Orthorhombic VSe5 from first principles

The starting structure is a calculated one from the Alexandria database (agm002245575).

How was it computed?
We optimised the atoms and lattice with plane-wave r2SCAN+D3(BJ) in VASP, keeping the symmetry. For comparison we relaxed it with rev-vdW-DF2 (VASP).

Computing times, on virtual CPUs of a shared Intel Xeon server
Method | k-points | One run
r2SCAN+D3(BJ) (VASP) | 9×9×3 | not given
r2SCAN+D3(BJ) (GPAW) | 9×9×3 | 9.4 min on 8 CPUs
rev-vdW-DF2 (VASP) | 9×9×3 | not given
r2SCAN-L (VASP) | 9×9×3 | not given
HSE06+D3(BJ) (VASP) | 5×5×2 | not given
One run is the wall time to compute the 12-atom cell from scratch, at fixed geometry with those k-points, plus any analysis of its bands, orbitals and charges, which differs between methods.

r2SCAN+D3(BJ) tends to overstate a metal's moments. The density of states is a broadened average over interpolated bands, and can be 20% or more from the value at the Fermi level itself. The spins were started parallel.

Where are the atoms?
The crystal is orthorhombic (Cmcm). Its primitive cell in POSCAR format:
VSe5
1.0
-3.5699 0 0
-1.7849 6.6832 0
0 0 -11.9221
V Se
2 10
Direct
0.817 0.3661 0.75
0.183 0.6339 0.25
0.1773 0.6454 0.75
0.8227 0.3546 0.25
0.716 0.5679 0.9338
0.284 0.4321 0.0662
0.284 0.4321 0.4338
0.716 0.5679 0.5662
0.5698 0.8604 0.3459
0.4302 0.1396 0.6541
0.4302 0.1396 0.8459
0.5698 0.8604 0.1541

What does the calculation predict?
Property | r2SCAN+D3(BJ) | rev-vdW-DF2
Formation energy (eV/atom) | −0.405 | −0.329
Spin moment per atom (μB) | 0.17 | 0.16
Volume per atom (Å³) | 23.70 | 23.74
Density of states within 0.4 eV of E_F (states/eV per atom) | 0.16 | 0.31

It has no band gap in r2SCAN+D3(BJ), and the states at the Fermi level are mainly Se p and V d. With 12×12×4 k-points in place of 9×9×3, r2SCAN+D3(BJ) gives a density of states within 0.4 eV of E_F of 0.20 states/eV per atom.

What is known of its stability?
In r2SCAN+D3(BJ) an antiparallel order lies 3 meV per V atom lower.